Relaxed structures: Ti3Au2In

Hydrostatic pressure was applied to Ti3Au2In. The atoms and the lattice relaxed at each pressure.

Ti3Au2In (P4/mmm), spin-polarized, relaxed in HSE06 (doubtful):
{"group": "P4/mmm", "cell": {"a": 2.946, "c": 12.209}, "sites": [["Au", "2h", 0.5, 0.5, 0.1619], ["In", "1d", 0.5, 0.5, 0.5], ["Ti", "1a", 0, 0, 0], ["Ti", "2g", 0, 0, 0.3199]]}

Ti3Au2In (P4/mmm), at 4 GPa, spin-polarized, relaxed in PBEsol:
{"group": "P4/mmm", "cell": {"a": 2.901, "c": 11.82}, "sites": [["Au", "2h", 0.5, 0.5, 0.1622], ["In", "1d", 0.5, 0.5, 0.5], ["Ti", "1a", 0, 0, 0], ["Ti", "2g", 0, 0, 0.3217]]}

Ti3Au2In (P4/mmm), at 4 GPa, spin-polarized, relaxed in HSE06 (doubtful):
{"group": "P4/mmm", "cell": {"a": 2.917, "c": 12.104}, "sites": [["Au", "2h", 0.5, 0.5, 0.1623], ["In", "1d", 0.5, 0.5, 0.5], ["Ti", "1a", 0, 0, 0], ["Ti", "2g", 0, 0, 0.3208]]}

Ti3Au2In (P4/mmm), at 8 GPa, spin-polarized, relaxed in PBEsol:
{"group": "P4/mmm", "cell": {"a": 2.875, "c": 11.748}, "sites": [["Au", "2h", 0.5, 0.5, 0.1626], ["In", "1d", 0.5, 0.5, 0.5], ["Ti", "1a", 0, 0, 0], ["Ti", "2g", 0, 0, 0.3226]]}

Ti3Au2In (P4/mmm), at 8 GPa, spin-polarized, relaxed in HSE06 (doubtful):
{"group": "P4/mmm", "cell": {"a": 2.891, "c": 12.012}, "sites": [["Au", "2h", 0.5, 0.5, 0.1626], ["In", "1d", 0.5, 0.5, 0.5], ["Ti", "1a", 0, 0, 0], ["Ti", "2g", 0, 0, 0.3215]]}

Ti3Au2In (P4/mmm), at 16 GPa, spin-polarized, relaxed in PBEsol:
{"group": "P4/mmm", "cell": {"a": 2.823, "c": 11.677}, "sites": [["Au", "2h", 0.5, 0.5, 0.1632], ["In", "1d", 0.5, 0.5, 0.5], ["Ti", "1a", 0, 0, 0], ["Ti", "2g", 0, 0, 0.3242]]}

Ti3Au2In (P4/mmm), at 16 GPa, spin-polarized, relaxed in HSE06 (doubtful):
{"group": "P4/mmm", "cell": {"a": 2.846, "c": 11.857}, "sites": [["Au", "2h", 0.5, 0.5, 0.1631], ["In", "1d", 0.5, 0.5, 0.5], ["Ti", "1a", 0, 0, 0], ["Ti", "2g", 0, 0, 0.3226]]}
